Relaxed structures from a DFT study of Rh on B's site in BN (P63/mmc)

They can include metastable forms and reference structures, such as a clean host or a free molecule. Learned potentials proposed many of the starting structures, and made any amorphous part.

A periodic cell (B99N100Rh, charge -2), relaxed in r2SCAN+rVV10:
200
Lattice="12.5026 0 0 6.2513 10.8276 0 0 0 13.0573" pbc="T T T"
N 1.313 0.651 1.221
N 12.478 2.966 1.225
B 2.491 1.397 1.348
B 13.712 3.613 1.342
N 2.496 2.877 1.386
N 3.779 0.709 1.501
B 3.733 3.592 1.519
B 11.285 3.61 1.532
N 13.762 5.074 1.485
B 7.524 10.123 1.54
N 6.266 0.716 1.613
B 5.01 1.433 1.567
B 7.518 1.437 1.649
N 5.001 2.88 1.576
B 6.252 3.599 1.632
N 3.751 5.046 1.568
N 6.252 5.046 1.639
N 11.248 5.073 1.601
B 4.999 5.769 1.625
B 12.505 5.777 1.562
B 15.004 5.777 1.554
N 12.51 7.224 1.609
N 15.012 7.223 1.598
B 11.259 7.937 1.637
B 13.76 7.94 1.611
B 16.262 7.945 1.634
N 8.774 9.361 1.619
N 11.267 9.377 1.62
N 13.762 9.381 1.627
B 10.011 10.097 1.579
B 12.513 10.101 1.619
N 8.762 0.717 1.682
N 7.506 2.882 1.669
N 10.013 2.886 1.725
B 8.772 3.596 1.686
N 8.755 5.049 1.654
B 7.506 5.769 1.651
B 10.008 5.774 1.652
N 5.006 7.213 1.657
N 7.506 7.211 1.655
N 10.009 7.216 1.661
B 8.761 7.935 1.659
B 6.257 7.951 1.681
N 6.262 9.38 1.719
N 16.261 9.382 1.671
B 15.016 10.104 1.666
B 10.033 1.436 1.857
B 17.518 10.121 1.851
N 11.184 0.671 2.186
Rh 12.806 1.597 2.859
B 1.22 0.705 4.695
B 12.474 2.876 4.706
B 3.741 0.73 4.839
N 2.505 1.45 4.805
B 2.498 2.889 4.833
N 13.757 3.617 4.81
B 13.752 5.047 4.838
B 6.248 0.727 4.894
N 5.001 1.448 4.878
N 7.497 1.448 4.929
B 4.998 2.89 4.883
B 7.497 2.892 4.923
B 9.997 2.899 4.943
N 3.752 3.614 4.883
N 6.248 3.613 4.908
N 8.74 3.616 4.944
N 11.228 3.624 4.894
B 3.748 5.055 4.883
B 6.249 5.055 4.907
B 8.748 5.057 4.918
B 11.244 5.051 4.878
N 4.999 5.775 4.909
N 7.497 5.775 4.92
N 9.995 5.78 4.914
N 12.5 5.778 4.859
N 15.003 5.778 4.876
B 5 7.218 4.927
B 7.5 7.218 4.926
B 9.999 7.22 4.902
B 12.501 7.217 4.874
B 15.002 7.219 4.892
N 8.751 7.936 4.923
N 11.251 7.943 4.892
N 13.752 7.943 4.891
N 16.252 7.94 4.931
B 8.742 9.383 4.891
B 11.246 9.389 4.877
B 13.753 9.387 4.904
N 7.499 10.08 4.913
N 10 10.107 4.865
N 12.502 10.109 4.893
N 15.002 10.109 4.947
B 8.75 0.728 4.955
B 11.236 0.716 4.989
N 12.485 1.439 4.999
N 9.991 1.45 5.005
N 6.248 7.932 4.957
B 6.256 9.378 4.959
B 16.255 9.385 4.959
N 17.501 10.098 5.013
N 1.248 0.723 8.137
N 3.749 0.722 8.135
B 2.497 1.444 8.124
B 4.998 1.444 8.143
B 12.502 1.445 8.143
N 2.499 2.888 8.121
N 4.999 2.888 8.144
N 12.501 2.888 8.135
B 3.747 3.609 8.133
B 11.252 3.609 8.144
B 13.749 3.608 8.122
N 3.749 5.053 8.142
N 11.251 5.054 8.147
N 13.751 5.054 8.131
B 12.501 5.775 8.139
B 15 5.774 8.14
N 12.501 7.219 8.148
B 11.251 7.941 8.149
B 7.5 10.108 8.147
B 9.999 10.107 8.143
N 6.25 0.722 8.158
N 8.75 0.722 8.179
N 11.25 0.722 8.168
B 7.5 1.444 8.167
B 10.002 1.444 8.17
N 7.5 2.888 8.167
N 10 2.888 8.166
B 6.249 3.609 8.156
B 8.751 3.609 8.165
N 6.249 5.053 8.16
N 8.75 5.054 8.163
B 4.998 5.775 8.155
B 7.5 5.776 8.163
B 10.001 5.775 8.154
N 4.999 7.219 8.167
N 7.5 7.219 8.166
N 10.001 7.219 8.155
N 15.001 7.219 8.155
B 6.25 7.942 8.167
B 8.75 7.942 8.156
B 13.751 7.941 8.154
B 16.251 7.941 8.166
N 6.249 9.384 8.169
N 8.751 9.385 8.151
N 11.251 9.384 8.15
N 13.751 9.384 8.165
N 16.251 9.384 8.178
B 12.5 10.106 8.156
B 15.001 10.106 8.174
B 17.502 10.107 8.171
B 3.744 0.726 11.406
B 6.248 0.725 11.43
N 2.498 1.446 11.385
N 4.999 1.446 11.4
N 7.499 1.446 11.443
N 12.497 1.444 11.397
B 2.495 2.887 11.389
B 4.998 2.89 11.404
B 7.5 2.89 11.442
B 10.002 2.889 11.448
B 12.499 2.883 11.447
N 3.75 3.612 11.375
N 6.249 3.611 11.42
N 8.748 3.612 11.439
N 11.246 3.612 11.408
N 13.751 3.611 11.379
B 11.249 5.05 11.416
B 13.75 5.05 11.394
B 3.748 5.053 11.398
B 6.249 5.055 11.428
B 8.749 5.054 11.437
N 4.999 5.776 11.415
N 7.498 5.776 11.43
N 9.998 5.776 11.421
N 12.499 5.776 11.398
N 15.001 5.776 11.389
B 4.999 7.221 11.436
B 7.498 7.221 11.437
B 9.998 7.219 11.426
B 12.499 7.218 11.417
B 15.002 7.219 11.42
N 6.248 7.941 11.436
N 8.748 7.941 11.423
N 11.249 7.942 11.418
N 13.75 7.941 11.419
N 16.251 7.942 11.435
B 6.25 9.389 11.446
B 8.744 9.387 11.421
B 11.247 9.387 11.424
B 13.751 9.386 11.44
N 7.498 10.104 11.411
N 9.998 10.107 11.409
N 12.499 10.108 11.427
B 1.242 0.726 11.452
B 8.752 0.725 11.463
B 11.256 0.728 11.455
N 9.999 1.446 11.458
B 16.254 9.388 11.459
N 15 10.107 11.451
N 17.501 10.108 11.456

A periodic cell (B99N100Rh, charge -3, atomic moments summing to 0.8 μB), relaxed in r2SCAN+rVV10:
200
Lattice="12.5026 0 0 6.2513 10.8276 0 0 0 13.0573" pbc="T T T"
Rh 12.581 2.011 0.768
N 11.131 0.69 1.506
N 11.243 5.032 1.48
N 13.741 5.047 1.549
B 10.007 5.738 1.545
B 12.485 5.751 1.509
N 12.486 7.205 1.521
N 6.235 5.044 1.647
N 8.735 5.04 1.625
B 4.981 5.766 1.636
B 7.491 5.762 1.628
B 14.976 5.754 1.583
N 4.983 7.21 1.612
N 7.486 7.206 1.615
N 9.994 7.192 1.559
N 14.983 7.205 1.577
B 6.235 7.949 1.61
B 8.748 7.917 1.622
B 11.238 7.919 1.564
B 13.732 7.922 1.573
B 16.23 7.931 1.625
N 6.236 9.378 1.599
N 11.242 9.361 1.626
N 13.728 9.363 1.627
B 12.484 10.087 1.645
B 17.478 10.13 1.597
N 6.232 0.703 1.677
N 8.693 0.699 1.739
B 4.992 1.429 1.718
B 7.472 1.43 1.709
B 9.959 1.421 1.699
N 4.989 2.876 1.702
N 7.478 2.875 1.688
B 11.306 3.547 1.716
B 6.234 3.597 1.67
B 8.749 3.588 1.709
N 3.737 5.044 1.657
N 8.758 9.345 1.691
N 16.222 9.362 1.668
B 7.505 10.112 1.704
B 9.993 10.086 1.698
B 14.978 10.09 1.678
N 1.328 0.662 1.816
N 3.773 0.698 1.77
N 9.968 2.871 1.803
B 3.725 3.592 1.756
B 2.501 1.407 1.853
N 2.506 2.879 1.916
B 13.702 3.596 1.859
N 12.484 3.108 2.54
B 12.5 2.889 4.142
N 12.504 1.431 4.604
B 1.232 0.735 4.734
B 11.277 0.735 4.733
N 11.241 3.619 4.662
N 13.767 3.617 4.665
N 2.502 1.449 4.823
N 10.007 1.448 4.793
B 2.486 2.902 4.792
B 10.021 2.902 4.772
B 11.254 5.034 4.765
B 13.758 5.033 4.772
N 12.507 5.777 4.772
B 12.507 7.21 4.843
B 3.742 0.734 4.886
B 6.256 0.731 4.921
B 8.768 0.733 4.866
N 5.004 1.45 4.937
N 7.507 1.45 4.925
B 5 2.896 4.941
B 7.511 2.896 4.929
N 3.755 3.616 4.936
N 8.754 3.616 4.917
B 3.752 5.056 4.92
B 6.256 5.059 4.939
B 8.759 5.056 4.908
N 5.006 5.78 4.942
N 7.505 5.781 4.937
N 10.005 5.78 4.891
N 15.008 5.779 4.903
B 5.006 7.224 4.92
B 7.506 7.224 4.92
B 10.007 7.218 4.896
B 15.008 7.217 4.899
N 6.256 7.943 4.921
N 8.756 7.945 4.925
N 11.257 7.945 4.885
N 13.757 7.944 4.886
N 16.258 7.944 4.921
B 6.256 9.393 4.877
B 8.75 9.394 4.9
B 11.254 9.389 4.899
B 13.76 9.388 4.895
B 16.264 9.392 4.889
N 7.504 10.108 4.884
N 10.006 10.111 4.913
N 12.507 10.111 4.91
N 15.008 10.11 4.901
N 17.509 10.108 4.871
N 6.255 3.616 4.956
N 11.243 0.709 8.148
B 9.995 1.432 8.144
B 12.493 1.435 8.142
N 9.993 2.874 8.139
N 12.494 2.874 8.142
B 8.746 3.595 8.145
B 11.246 3.595 8.136
B 13.741 3.595 8.141
N 8.743 5.04 8.147
N 11.244 5.04 8.13
N 13.744 5.04 8.137
B 9.995 5.76 8.138
B 12.493 5.759 8.133
B 14.992 5.76 8.146
N 9.993 7.206 8.143
N 12.494 7.206 8.137
N 14.994 7.206 8.149
B 11.244 7.927 8.143
B 13.743 7.926 8.145
N 1.241 0.709 8.155
N 3.742 0.709 8.159
N 6.242 0.709 8.161
N 8.743 0.709 8.152
B 2.489 1.432 8.152
B 4.991 1.431 8.16
B 7.494 1.431 8.155
N 2.491 2.874 8.151
N 4.992 2.874 8.165
N 7.493 2.874 8.157
B 3.739 3.595 8.155
B 6.242 3.596 8.161
N 3.742 5.04 8.157
N 6.242 5.04 8.163
B 4.991 5.761 8.16
B 7.494 5.761 8.155
N 4.992 7.206 8.161
N 7.493 7.206 8.158
B 6.242 7.929 8.159
B 8.744 7.928 8.151
B 16.244 7.928 8.154
N 6.242 9.371 8.158
N 8.743 9.371 8.157
N 11.244 9.371 8.152
N 13.744 9.371 8.152
N 16.244 9.371 8.155
B 7.492 10.096 8.154
B 9.993 10.094 8.154
B 12.494 10.093 8.154
B 14.995 10.094 8.152
B 17.495 10.096 8.152
B 6.258 0.731 11.444
N 5.008 1.451 11.443
N 7.507 1.451 11.432
B 5.004 2.897 11.436
B 7.508 2.897 11.421
B 10.015 2.911 11.441
N 3.76 3.62 11.421
N 6.256 3.618 11.417
N 8.749 3.621 11.386
N 11.236 3.636 11.444
B 3.757 5.061 11.415
B 6.257 5.061 11.416
B 8.756 5.062 11.386
B 11.25 5.054 11.408
B 13.762 5.051 11.445
N 5.009 5.784 11.41
N 7.503 5.785 11.397
N 9.999 5.79 11.355
N 12.508 5.786 11.41
N 15.015 5.787 11.389
B 5.009 7.227 11.427
B 7.506 7.228 11.421
B 10.006 7.226 11.39
B 12.509 7.218 11.406
B 15.012 7.224 11.406
N 6.257 7.95 11.432
N 11.258 7.949 11.392
N 13.761 7.949 11.401
N 16.262 7.949 11.415
N 8.756 7.95 11.409
B 11.257 9.391 11.43
B 13.762 9.39 11.431
N 10.009 10.114 11.449
N 12.51 10.113 11.431
N 15.011 10.114 11.443
B 3.751 0.735 11.474
B 8.765 0.735 11.458
N 2.51 1.455 11.505
N 10.006 1.456 11.474
B 2.493 2.909 11.489
N 13.768 3.632 11.517
B 6.258 9.396 11.488
B 8.756 9.394 11.461
B 16.263 9.394 11.452
N 7.51 10.112 11.498
N 17.509 10.113 11.479
B 1.256 0.734 11.587
B 11.255 0.733 11.57
N 12.507 1.443 11.659
B 12.483 2.939 11.884

A periodic cell (B99N100Rh, charge -1, atomic moments summing to 0.8 μB), relaxed in r2SCAN+rVV10:
200
Lattice="12.5026 0 0 6.2513 10.8276 0 0 0 13.0573" pbc="T T T"
N 1.306 0.675 1.214
N 3.776 0.718 1.433
B 2.505 1.428 1.356
B 5.015 1.439 1.533
N 2.504 2.886 1.497
B 3.748 3.6 1.543
N 13.763 5.085 1.5
B 15.008 5.782 1.531
N 15.006 7.223 1.55
N 8.764 9.365 1.503
B 7.513 10.106 1.45
B 10.006 10.102 1.494
N 6.266 0.719 1.594
N 5.009 2.883 1.565
B 6.261 3.6 1.63
B 13.743 3.635 1.6
N 3.755 5.05 1.57
N 6.257 5.044 1.634
N 11.248 5.073 1.613
B 5.004 5.767 1.605
B 7.509 5.765 1.634
B 10.005 5.776 1.628
B 12.503 5.784 1.56
N 5.003 7.209 1.602
N 7.507 7.207 1.594
N 10.005 7.218 1.599
N 12.504 7.229 1.57
B 6.255 7.937 1.597
B 8.756 7.933 1.575
B 11.253 7.943 1.582
B 13.755 7.943 1.568
B 16.256 7.935 1.573
N 6.254 9.368 1.599
N 11.257 9.385 1.566
N 13.755 9.384 1.597
N 16.248 9.368 1.604
B 12.507 10.104 1.586
B 15.009 10.102 1.642
N 8.766 0.715 1.709
B 7.521 1.437 1.662
N 7.514 2.881 1.688
B 8.775 3.594 1.744
N 8.758 5.044 1.67
B 11.281 3.623 1.795
B 17.5 10.085 1.77
B 10.037 1.424 1.921
N 10.02 2.882 1.877
N 12.528 3.013 1.871
N 11.187 0.617 2.159
Rh 12.905 1.26 2.89
B 3.742 0.726 4.847
B 1.227 0.706 4.901
B 6.246 0.725 4.881
N 4.995 1.447 4.86
N 7.495 1.447 4.927
N 2.489 1.451 4.851
B 2.495 2.895 4.904
B 4.998 2.89 4.874
B 7.498 2.89 4.925
N 3.748 3.613 4.889
N 6.248 3.611 4.898
B 3.749 5.056 4.893
B 6.25 5.054 4.904
B 8.751 5.056 4.927
B 11.25 5.059 4.938
B 13.752 5.058 4.923
N 5 5.775 4.905
N 7.5 5.775 4.919
N 10 5.779 4.921
N 12.501 5.78 4.916
N 15.003 5.779 4.897
B 5 7.218 4.933
B 7.501 7.218 4.937
B 10.002 7.221 4.902
B 12.502 7.223 4.888
B 15.004 7.222 4.897
N 8.751 7.938 4.93
N 11.252 7.945 4.886
N 13.753 7.944 4.889
N 16.253 7.942 4.932
B 8.747 9.381 4.942
B 11.249 9.389 4.87
B 13.752 9.388 4.897
N 9.997 10.11 4.875
N 12.5 10.11 4.876
B 8.745 0.725 4.973
B 9.996 2.893 5.001
B 12.491 2.902 5.003
N 8.746 3.613 4.959
N 11.242 3.62 5.004
N 13.751 3.619 4.976
N 6.249 7.935 4.975
B 6.249 9.376 5.039
B 16.253 9.386 4.982
N 7.499 10.086 5.043
N 15.001 10.108 4.951
B 11.229 0.718 5.079
N 9.988 1.449 5.054
N 12.477 1.455 5.111
N 17.499 10.101 5.079
N 1.249 0.723 8.183
N 3.75 0.723 8.153
N 6.25 0.723 8.162
N 8.75 0.723 8.197
N 11.251 0.723 8.211
B 2.498 1.444 8.166
B 4.999 1.445 8.155
B 7.5 1.445 8.18
B 10.001 1.445 8.207
B 12.502 1.445 8.2
N 2.499 2.889 8.16
N 5 2.889 8.155
N 7.5 2.889 8.18
N 10.001 2.889 8.205
N 12.502 2.889 8.193
B 3.749 3.61 8.157
B 6.25 3.61 8.167
B 8.751 3.61 8.19
B 11.252 3.611 8.196
B 13.751 3.61 8.174
N 3.749 5.054 8.159
N 6.25 5.054 8.168
N 8.751 5.054 8.182
N 11.251 5.055 8.184
N 13.752 5.055 8.169
B 5 5.776 8.167
B 7.501 5.776 8.176
B 10.001 5.776 8.18
B 12.501 5.776 8.173
B 15.001 5.776 8.164
N 5 7.22 8.178
N 7.501 7.22 8.179
N 10.001 7.22 8.17
N 12.501 7.22 8.164
N 15.002 7.22 8.168
B 6.25 7.942 8.185
B 8.751 7.942 8.175
B 11.251 7.942 8.163
B 13.751 7.942 8.167
B 16.252 7.942 8.181
N 6.25 9.385 8.198
N 8.751 9.385 8.174
N 11.251 9.385 8.156
N 13.751 9.385 8.17
N 16.252 9.385 8.196
B 7.5 10.108 8.184
B 10.001 10.107 8.161
B 12.501 10.107 8.162
B 15.002 10.107 8.188
B 17.502 10.107 8.203
B 1.246 0.727 11.429
B 3.749 0.726 11.39
B 6.251 0.726 11.419
N 2.501 1.448 11.382
N 5.001 1.447 11.393
N 7.502 1.447 11.444
N 12.5 1.448 11.408
B 2.499 2.89 11.402
B 5.001 2.891 11.406
B 7.503 2.891 11.449
B 12.502 2.887 11.442
N 3.752 3.613 11.393
N 6.252 3.613 11.425
N 13.752 3.612 11.413
B 3.751 5.056 11.407
B 6.252 5.056 11.427
B 8.752 5.056 11.447
B 11.252 5.054 11.444
B 13.752 5.054 11.419
N 5.002 5.778 11.412
N 7.502 5.777 11.429
N 10.002 5.778 11.435
N 12.502 5.778 11.416
N 15.004 5.778 11.402
B 5.002 7.222 11.421
B 7.501 7.222 11.419
B 10.001 7.221 11.417
B 12.502 7.221 11.415
B 15.004 7.221 11.415
N 6.251 7.943 11.414
N 8.751 7.943 11.402
N 11.252 7.944 11.405
N 13.753 7.944 11.41
N 16.254 7.943 11.42
B 6.252 9.389 11.423
B 8.749 9.388 11.395
B 11.251 9.388 11.401
B 13.754 9.388 11.425
B 16.255 9.389 11.443
N 7.501 10.108 11.393
N 10.002 10.109 11.383
N 12.502 10.109 11.411
N 15.003 10.109 11.441
N 17.504 10.11 11.44
B 8.754 0.726 11.461
B 11.256 0.727 11.452
N 10.002 1.447 11.468
B 10.004 2.89 11.471
N 8.752 3.613 11.46
N 11.252 3.613 11.453

A periodic cell (B99N100Rh, charge +1, atomic moments summing to 0.9 μB), relaxed in r2SCAN+rVV10:
200
Lattice="12.5026 0 0 6.2513 10.8276 0 0 0 13.0573" pbc="T T T"
N 8.728 0.721 1.46
N 11.164 0.671 1.474
B 7.486 1.448 1.538
B 9.959 1.452 1.485
B 16.25 7.925 1.527
N 13.751 9.383 1.541
N 16.24 9.364 1.453
B 14.993 10.1 1.472
B 17.489 10.064 1.48
N 3.763 0.719 1.631
N 6.248 0.722 1.577
B 5.006 1.446 1.614
N 5.001 2.888 1.643
N 7.498 2.89 1.587
N 9.996 2.891 1.615
B 6.249 3.612 1.619
B 8.741 3.616 1.598
N 3.752 5.052 1.631
N 6.251 5.053 1.63
N 8.75 5.055 1.61
N 11.246 5.074 1.577
N 13.756 5.064 1.617
B 5.002 5.771 1.611
B 7.499 5.773 1.614
B 9.995 5.784 1.579
B 12.504 5.785 1.59
B 15.008 5.777 1.596
N 5.001 7.214 1.576
N 7.503 7.215 1.606
N 10.004 7.219 1.579
N 12.504 7.223 1.58
N 15.002 7.215 1.561
B 6.252 7.928 1.592
B 8.757 7.93 1.578
B 11.255 7.941 1.577
B 13.754 7.94 1.559
N 6.252 9.377 1.609
N 8.767 9.368 1.579
N 11.257 9.383 1.587
B 10.012 10.102 1.599
B 12.503 10.106 1.567
B 3.756 3.612 1.679
B 11.231 3.645 1.68
B 7.522 10.069 1.678
B 2.529 1.448 1.769
N 2.504 2.89 1.779
B 13.771 3.632 1.765
N 1.355 0.647 1.922
N 12.49 3.017 1.924
Rh 12.324 1.34 2.801
B 6.252 0.72 4.899
B 8.743 0.718 4.923
N 5.004 1.443 4.924
N 7.503 1.443 4.899
B 5.004 2.887 4.931
B 7.501 2.887 4.915
N 6.253 3.609 4.908
N 8.754 3.61 4.935
B 3.752 5.055 4.928
B 6.252 5.053 4.909
B 8.752 5.056 4.924
N 5.002 5.776 4.906
N 7.503 5.775 4.908
N 10.003 5.776 4.923
N 12.504 5.777 4.938
N 15.005 5.777 4.922
B 5.001 7.217 4.911
B 7.505 7.216 4.922
B 10.005 7.219 4.911
B 12.503 7.222 4.901
B 15.002 7.22 4.895
N 6.253 7.941 4.931
N 8.754 7.939 4.922
N 11.253 7.94 4.895
N 13.754 7.941 4.882
N 16.254 7.941 4.894
B 11.256 9.382 4.902
B 13.75 9.382 4.882
B 16.246 9.378 4.92
N 10.005 10.105 4.938
N 12.504 10.105 4.884
N 15.005 10.106 4.894
B 3.762 0.718 4.968
N 2.509 1.445 5.036
N 10.004 1.445 4.982
N 12.512 1.448 5.028
B 2.51 2.893 5.018
B 9.998 2.898 4.994
N 3.753 3.61 4.955
N 11.252 3.615 5.026
N 13.759 3.616 5.038
B 11.252 5.064 4.965
B 13.756 5.064 4.968
B 6.258 9.374 4.99
B 8.762 9.377 4.963
N 7.506 10.102 5.022
N 17.507 10.106 4.978
B 1.286 0.707 5.07
B 11.229 0.708 5.062
B 12.508 2.925 5.071
N 1.251 0.722 8.194
N 3.752 0.722 8.188
N 6.252 0.722 8.166
N 8.752 0.722 8.166
N 11.253 0.722 8.176
B 2.503 1.444 8.202
B 5.002 1.444 8.181
B 7.501 1.444 8.17
B 10.001 1.444 8.183
B 12.504 1.444 8.203
N 2.501 2.887 8.2
N 5.002 2.887 8.179
N 7.502 2.887 8.17
N 10.002 2.887 8.184
N 12.503 2.887 8.195
B 3.752 3.61 8.189
B 6.252 3.609 8.174
B 8.751 3.61 8.18
B 11.252 3.61 8.195
B 13.755 3.61 8.202
N 3.752 5.053 8.177
N 6.252 5.053 8.169
N 8.752 5.053 8.174
N 11.253 5.053 8.185
N 13.754 5.053 8.188
B 5.002 5.774 8.172
B 7.502 5.774 8.173
B 10.002 5.775 8.18
B 12.503 5.775 8.184
B 15.004 5.775 8.179
N 5.002 7.218 8.166
N 7.502 7.218 8.172
N 10.003 7.218 8.172
N 12.503 7.218 8.167
N 15.004 7.218 8.163
B 6.252 7.938 8.176
B 8.752 7.939 8.179
B 11.253 7.94 8.171
B 13.753 7.94 8.164
B 16.254 7.939 8.167
N 6.252 9.383 8.18
N 8.752 9.384 8.183
N 11.253 9.384 8.167
N 13.753 9.384 8.156
N 16.254 9.384 8.163
B 7.503 10.104 8.193
B 10.003 10.105 8.184
B 12.503 10.105 8.165
B 15.003 10.105 8.165
B 17.504 10.103 8.181
B 1.25 0.721 11.443
B 3.751 0.72 11.433
B 6.251 0.72 11.405
B 8.751 0.72 11.393
B 11.254 0.721 11.421
N 5.001 1.442 11.426
N 7.501 1.442 11.4
N 10.002 1.442 11.412
N 12.503 1.442 11.438
B 2.5 2.886 11.448
B 5.001 2.886 11.429
B 7.501 2.886 11.412
B 10.002 2.886 11.421
B 12.503 2.885 11.446
N 3.751 3.607 11.442
N 6.251 3.607 11.423
N 8.752 3.607 11.421
N 11.252 3.607 11.44
B 3.751 5.051 11.426
B 6.251 5.051 11.421
B 8.752 5.051 11.421
B 11.252 5.051 11.43
B 13.753 5.051 11.433
N 5.001 5.773 11.421
N 7.502 5.773 11.422
N 10.002 5.773 11.424
N 12.502 5.773 11.427
N 15.003 5.773 11.423
B 5.001 7.216 11.406
B 7.502 7.216 11.417
B 10.002 7.217 11.417
B 12.502 7.217 11.409
B 15.003 7.216 11.401
N 6.252 7.938 11.413
N 8.752 7.938 11.42
N 11.252 7.939 11.412
N 13.753 7.938 11.398
N 16.253 7.938 11.395
B 6.252 9.382 11.414
B 8.752 9.382 11.425
B 11.252 9.382 11.41
B 13.752 9.382 11.389
B 16.253 9.382 11.39
N 7.502 10.104 11.433
N 10.002 10.104 11.425
N 12.502 10.104 11.4
N 15.003 10.104 11.385
N 17.504 10.104 11.408
N 2.5 1.442 11.451
N 13.753 3.607 11.453

A periodic cell (B47N48Rh), relaxed in r2SCAN+rVV10:
96
Lattice="3.7508 -6.4965 6.5286 -7.5016 0 6.5286 -5.001 -8.662 0" pbc="T T T"
N -3.692 -7.973 1.219
N -3.754 -3.591 1.539
B -2.506 -2.882 1.534
N -2.515 -1.446 1.538
N -2.503 -5.776 1.57
B -1.255 -5.051 1.584
N -1.255 -3.606 1.591
B -0.003 -2.883 1.58
N 0.002 -1.44 1.566
B -3.75 -5.028 1.684
B -1.268 -0.732 1.68
N -6.335 -8.021 2.015
N -4.971 -5.656 2.027
Rh -4.674 -7.409 2.804
N -1.254 -9.381 4.844
B -5.003 -1.443 4.843
B -3.751 -12.272 4.888
N -5.003 -11.549 4.918
N -2.502 -11.547 4.866
B -7.507 -10.106 4.92
B -2.499 -10.108 4.871
N -8.753 -9.384 4.868
N -3.759 -9.381 4.915
B -8.759 -7.94 4.895
B -1.248 -7.941 4.862
N -2.508 -7.213 4.908
N -0.003 -7.217 4.855
B 0 -5.774 4.881
N -1.252 -5.051 4.91
N 1.249 -5.052 4.874
B -6.255 -3.601 4.92
B -3.753 -3.604 4.926
B -1.253 -3.608 4.915
N -5.002 -2.886 4.883
N -2.501 -2.887 4.905
B -5.011 -10.111 4.955
N -6.257 -9.385 4.997
B -6.281 -7.944 5.034
B -3.753 -7.939 4.987
N -7.513 -7.214 4.985
B -7.508 -5.77 4.972
B -2.501 -5.763 4.95
B -5.013 -5.747 5.044
N -6.259 -5.042 5.008
N -3.753 -5.047 5.001
N -5.024 -7.204 5.077
N -9.992 -10.122 7.944
B -11.242 -9.394 7.897
B -9.988 -7.221 7.904
B -8.747 -9.386 7.988
N -8.734 -7.94 7.957
B -7.499 -11.549 8.139
N -7.501 -10.105 8.102
B -6.25 -9.385 8.145
B -1.257 -9.376 8.114
N -6.249 -7.939 8.134
N -3.755 -7.936 8.142
N -1.26 -7.933 8.1
B -7.496 -7.216 8.076
B -2.505 -7.213 8.135
B -0.008 -7.213 8.116
N -7.504 -5.773 8.117
N -2.505 -5.771 8.144
B -3.753 -5.051 8.15
B -6.256 -5.048 8.135
N -6.254 -3.607 8.109
N -3.75 -3.61 8.128
B -4.999 -2.893 8.064
N -6.25 -12.269 8.191
N -5.001 -10.107 8.193
N -2.505 -10.099 8.179
B -3.752 -9.382 8.171
B -5.002 -7.214 8.154
N -5.006 -5.771 8.152
N -0.006 -5.772 8.181
B -1.251 -5.05 8.169
B -4.994 -11.553 8.252
B -3.75 -13.721 8.377
N -3.747 -12.27 8.389
B -2.492 -11.543 8.38
N -8.753 -13.713 11.345
N -2.501 -7.219 11.348
B -7.505 -14.435 11.368
N -6.252 -13.713 11.373
B -8.751 -12.274 11.376
B -6.253 -12.271 11.399
N -7.502 -11.549 11.382
N -5.003 -11.547 11.441
B -7.501 -10.107 11.382
B -5.002 -10.104 11.415
N -6.252 -9.383 11.387
N -3.753 -9.381 11.408
B -6.251 -7.94 11.386
B -3.752 -7.938 11.373
N -5.002 -7.217 11.376
B -4.999 -5.773 11.377

A periodic cell (B47N48Rh, charge +2), relaxed in HSE06:
96
Lattice="3.7508 -6.4965 6.5286 -7.5016 0 6.5286 -5.001 -8.662 0" pbc="T T T"
N -3.749 -3.594 1.538
B -2.497 -2.889 1.537
N -2.513 -1.453 1.53
B -3.729 -9.44 1.644
B -2.443 -7.209 1.645
N -2.497 -5.773 1.648
B -3.717 -5.014 1.626
B -1.237 -5.049 1.606
N -1.25 -3.61 1.582
B 0.004 -2.903 1.606
N 0 -1.449 1.644
B -1.267 -0.771 1.616
N -6.357 -7.995 1.743
N -3.645 -8.002 1.773
N -5.006 -5.654 1.758
Rh -5.012 -7.224 2.72
N -5 -7.219 4.789
B -3.749 -12.274 4.898
N -2.499 -11.553 4.904
N -5.002 -11.547 4.906
B -7.515 -10.112 4.912
B -5 -10.117 4.931
B -2.484 -10.118 4.91
N -8.754 -9.384 4.894
N -6.254 -9.387 4.932
N -3.746 -9.389 4.931
N -1.246 -9.386 4.888
B -6.3 -7.967 4.946
B -3.7 -7.97 4.942
B -8.77 -7.945 4.911
B -1.231 -7.947 4.899
N -7.507 -7.219 4.932
N -2.494 -7.22 4.925
N 0.004 -7.218 4.877
B -7.511 -5.768 4.927
B -2.49 -5.77 4.925
B 0.003 -5.775 4.887
B -5.002 -5.718 4.942
N -1.252 -5.052 4.898
N 1.249 -5.052 4.891
N -6.253 -5.047 4.928
N -3.749 -5.048 4.929
B -6.256 -3.591 4.903
B -3.752 -3.594 4.91
B -1.251 -3.608 4.902
N -5.002 -2.884 4.891
N -2.502 -2.886 4.9
B -5.009 -1.439 4.883
N -6.258 -12.269 8.135
B -7.507 -11.551 8.136
B -5.021 -11.539 8.146
N -9.987 -10.125 8.108
N -7.499 -10.108 8.13
N -5.007 -10.101 8.127
N -2.515 -10.082 8.089
B -8.739 -9.392 8.117
B -6.254 -9.381 8.128
B -3.767 -9.366 8.105
B -1.256 -9.371 8.077
N -8.729 -7.944 8.105
N -6.245 -7.938 8.11
N -3.757 -7.931 8.097
N -1.256 -7.937 8.079
B -7.483 -7.216 8.118
B -5.002 -7.21 8.127
B -2.507 -7.213 8.101
B -0.014 -7.22 8.072
N -7.501 -5.775 8.132
N -5.006 -5.772 8.126
N -2.51 -5.775 8.114
N -0.026 -5.774 8.085
B -6.251 -5.053 8.139
B -3.755 -5.055 8.133
B -1.274 -5.048 8.11
N -6.251 -3.612 8.138
N -3.75 -3.616 8.133
B -4.994 -2.906 8.125
B -3.812 -13.7 8.158
N -3.762 -12.265 8.185
B -2.543 -11.503 8.166
B -7.506 -14.436 11.417
N -8.753 -13.716 11.426
N -6.254 -13.714 11.429
B -8.749 -12.275 11.422
B -6.254 -12.271 11.42
N -7.5 -11.551 11.416
N -4.998 -11.55 11.427
B -7.494 -10.11 11.404
B -5.002 -10.103 11.408
N -6.248 -9.384 11.394
N -3.752 -9.381 11.41
B -6.246 -7.941 11.396
B -3.753 -7.936 11.401
N -5 -7.216 11.402
N -2.503 -7.216 11.409
B -5.001 -5.774 11.413
